Relaxed structures: Sc6Sb2As3Te

One point defect at a time was put into Sc6Sb2As3Te: Sc vacancy (next to 3 As and 3 Sb); Sc vacancy (next to 3 As, 1 Sb and 2 Te); Sc-on-Sb antisite. The perfect cell has 36 atoms. Its lattice was held, and the atoms relaxed.

A neutral Sc vacancy (next to 3 As and 3 Sb) in Sc6Sb2As3Te (C2/m), 36-atom cell, relaxed in r2SCAN:
35
Lattice="-1.9569 3.9926 7.8289 -6.8154 1.9963 -7.8293 -8.7723 -5.9889 -0.0004" pbc="T T T"
Sb -10.099 -0.003 -6.551
As -13.345 -2.044 -5.168
Sc -10.731 -1.98 -4.52
Te -7.809 1.998 -3.924
Sc -13.655 0.024 -3.388
Sc -4.906 1.971 -3.315
As -11.014 -3.999 -2.616
As -11.023 0.004 -2.625
Sc -8.369 -3.963 -1.799
Sc -8.368 -0.026 -1.807
Sc -8.389 3.988 -1.817
Sb -14.31 -1.982 -1.302
Sb -5.528 -0.061 -1.246
Sc -11.443 -1.997 -0.755
Sc -2.682 -0.01 -0.738
Sc -11.457 2.007 -0.742
As -8.807 -1.995 -0.032
As -8.765 1.992 -0.008
Sc -14.869 0.034 0.759
Sc -6.095 1.971 0.757
Sb -12.001 0 1.313
Sb -3.228 1.999 1.314
Sc -9.083 -3.957 1.798
Sc -9.083 -0.034 1.79
Sc -9.17 3.995 1.805
As -6.525 0.047 2.637
As -6.527 3.991 2.613
Sc -12.659 -1.994 3.337
Sc -3.913 -0.019 3.305
Te -9.749 -1.99 3.909
Te -9.766 1.99 3.893
Sc -6.866 1.998 4.513
As -4.191 1.997 5.211
Sb -7.478 0.034 6.556
As -10.72 -1.99 7.825

A neutral Sc vacancy (next to 3 As and 3 Sb) in Sc6Sb2As3Te (C2/m), 36-atom cell, relaxed in PBEsol:
35
Lattice="-1.9418 3.9427 7.7309 -6.7273 1.9714 -7.7224 -8.669 -5.9141 0.0085" pbc="T T T"
Sb -10.042 -0.002 -6.482
As -13.175 -1.998 -5.099
Sc -10.587 -1.959 -4.434
Te -7.707 1.97 -3.869
Sc -13.497 0.03 -3.338
Sc -4.851 1.944 -3.27
As -10.891 -3.948 -2.571
As -10.895 0.004 -2.576
Sc -8.284 -3.917 -1.781
Sc -8.283 -0.022 -1.786
Sc -8.289 3.939 -1.791
Sb -14.123 -1.953 -1.27
Sb -5.457 -0.11 -1.188
Sc -11.281 -1.971 -0.73
Sc -2.62 -0.006 -0.733
Sc -11.293 1.976 -0.728
As -8.652 -1.97 -0.016
As -8.661 1.968 0.002
Sc -14.711 0.029 0.774
Sc -6.038 1.956 0.757
Sb -11.868 0 1.303
Sb -3.196 1.974 1.297
Sc -8.99 -3.908 1.786
Sc -8.988 -0.032 1.782
Sc -9.077 3.944 1.791
As -6.435 0.014 2.576
As -6.466 3.942 2.587
Sc -12.51 -1.969 3.314
Sc -3.855 -0.012 3.286
Te -9.655 1.966 3.847
Te -9.637 -1.963 3.873
Sc -6.788 1.963 4.435
As -4.151 1.972 5.146
Sb -7.398 0.088 6.527
As -10.601 -1.967 7.736

A neutral Sc vacancy (next to 3 As, 1 Sb and 2 Te) in Sc6Sb2As3Te (C2/m), 36-atom cell, relaxed in r2SCAN:
35
Lattice="-1.9569 3.9926 7.8289 -6.8154 1.9963 -7.8293 -8.7723 -5.9889 -0.0004" pbc="T T T"
Sb -10.074 -0.01 -6.54
As -13.33 -2.007 -5.214
Sc -10.679 -1.963 -4.469
Te -7.79 1.967 -3.893
Sc -13.672 0.001 -3.345
Sc -4.911 1.977 -3.324
As -11.075 0.002 -2.652
As -11.01 -3.984 -2.613
Sc -8.388 -3.934 -1.789
Sc -8.383 3.948 -1.805
Sb -14.288 -1.996 -1.304
Sb -5.541 -0.005 -1.326
Sc -11.382 -1.962 -0.759
Sc -11.38 1.963 -0.773
Sc -2.676 0.001 -0.747
As -8.777 -2.036 0.042
As -8.769 2.041 0.017
As -8.771 5.984 -0.006
Sc -6.143 -1.982 0.72
Sc -14.881 0.002 0.743
Sc -6.131 1.978 0.711
Sb -12.019 0.008 1.303
Sb -3.262 2.001 1.302
Sc -9.135 0.033 1.767
Sc -9.167 3.988 1.848
Sc -9.162 -4.019 1.854
As -6.525 0.006 2.603
As -6.507 3.995 2.611
Sc -12.646 -2.001 3.332
Sc -3.865 -0.03 3.346
Te -9.766 -1.98 3.927
Te -9.737 1.992 3.91
Sc -6.873 2.016 4.501
As -4.199 1.989 5.207
Sb -7.47 0.003 6.528

A neutral Sc vacancy (next to 3 As, 1 Sb and 2 Te) in Sc6Sb2As3Te (C2/m), 36-atom cell, relaxed in PBEsol:
35
Lattice="-1.9418 3.9427 7.7309 -6.7273 1.9714 -7.7224 -8.669 -5.9141 0.0085" pbc="T T T"
Sb -9.954 -0.011 -6.456
As -13.17 -1.98 -5.132
Sc -10.547 -1.946 -4.401
Te -7.692 -1.945 -3.833
Te -7.695 1.919 -3.824
Sc -13.499 0.003 -3.287
Sc -4.851 1.957 -3.288
As -10.883 -3.937 -2.568
As -10.896 0.001 -2.599
Sc -8.289 -3.894 -1.766
Sc -8.284 3.906 -1.786
Sb -14.111 -1.97 -1.268
Sb -5.52 -0.005 -1.309
Sc -11.238 1.941 -0.754
Sc -11.24 -1.939 -0.742
Sc -2.641 0.001 -0.745
As -8.667 -1.982 0.032
As -8.654 1.981 -0.006
Sc -6.08 -1.961 0.733
Sc -6.067 1.959 0.723
Sc -14.723 0.001 0.753
Sb -11.885 0.008 1.298
Sb -3.226 1.975 1.281
Sc -9.055 -3.964 1.844
Sc -9.035 0.037 1.778
Sc -9.057 3.927 1.826
As -6.447 0.007 2.583
As -6.436 3.943 2.581
Sc -12.497 -1.974 3.312
Sc -3.82 -0.025 3.31
Te -9.645 -1.952 3.886
Sc -6.795 1.986 4.44
As -4.158 1.967 5.146
Sb -7.382 0.002 6.459
As -1.951 3.938 7.725

A neutral Sc-on-Sb antisite in Sc6Sb2As3Te (C2/m), 36-atom cell, relaxed in r2SCAN:
36
Lattice="-1.9569 3.9926 7.8289 -6.8154 1.9963 -7.8293 -8.7723 -5.9889 -0.0004" pbc="T T T"
As -13.367 -2.02 -5.144
Sc -10.687 -1.936 -4.584
Te -7.793 -1.963 -3.928
Te -7.795 1.94 -3.89
Sc -13.64 0.002 -3.269
Sc -4.869 1.99 -3.312
As -10.953 -3.875 -2.764
As -10.977 -0.08 -2.649
Sc -8.318 -3.95 -1.793
Sc -8.347 -0.043 -1.772
Sc -8.396 3.977 -1.762
Sb -14.318 -2.013 -1.281
Sb -5.426 -0.071 -1.186
Sc -2.424 0.28 -0.996
Sc -11.479 -2.035 -0.751
Sc -11.266 1.752 -0.819
As -8.913 -2.014 0.014
As -17.48 0.019 0.01
As -8.723 1.97 0.032
Sc -3.741 -1.75 0.537
Sc -14.858 0.005 0.784
Sc -6.095 1.973 0.791
Sc -6.494 -2.026 0.884
Sb -12.003 -0.024 1.319
Sb -3.235 1.836 1.318
Sc -9.135 3.991 1.792
Sc -9.15 -4.031 1.854
Sc -9.153 0.005 1.861
As -6.53 3.987 2.625
As -6.519 -0.006 2.678
Sc -12.646 -2.042 3.318
Sc -3.898 0.034 3.494
Te -9.734 -1.999 3.967
Sc -6.845 2.005 4.492
As -4.225 1.996 5.339
Sb -7.347 0.125 6.692

A neutral Sc-on-Sb antisite in Sc6Sb2As3Te (C2/m), 36-atom cell, relaxed in PBEsol:
36
Lattice="-1.9418 3.9427 7.7309 -6.7273 1.9714 -7.7224 -8.669 -5.9141 0.0085" pbc="T T T"
As -13.202 -1.997 -5.069
Sc -10.545 -1.871 -4.565
Te -7.702 -1.942 -3.871
Te -7.7 1.913 -3.829
Sc -4.809 1.957 -3.276
Sc -13.484 0.002 -3.216
As -10.805 -3.79 -2.777
As -10.855 -0.087 -2.58
Sc -8.211 -3.909 -1.776
Sc -8.256 -0.045 -1.74
Sc -8.304 3.92 -1.739
Sb -14.152 -2 -1.25
Sb -5.359 -0.069 -1.175
Sc -2.385 0.312 -1.047
Sc -11.17 1.747 -0.757
Sc -11.345 -2.033 -0.738
As -8.81 -1.998 0.021
As -17.283 0.011 0.023
As -8.637 1.945 0.045
Sc -3.62 -1.534 0.635
Sc -14.694 -0.002 0.788
Sc -6.045 1.938 0.792
Sc -6.399 -2.019 0.859
Sb -11.869 -0.062 1.321
Sb -3.209 1.755 1.293
Sc -9.049 -3.988 1.837
Sc -9.004 3.938 1.8
Sc -9.045 -0.002 1.852
As -6.429 -0.023 2.641
As -6.449 3.931 2.595
Sc -12.492 -2.058 3.293
Sc -3.863 0.045 3.519
Te -9.624 -1.988 3.918
Sc -6.777 1.972 4.436
As -4.195 1.976 5.299
Sb -7.276 0.116 6.607
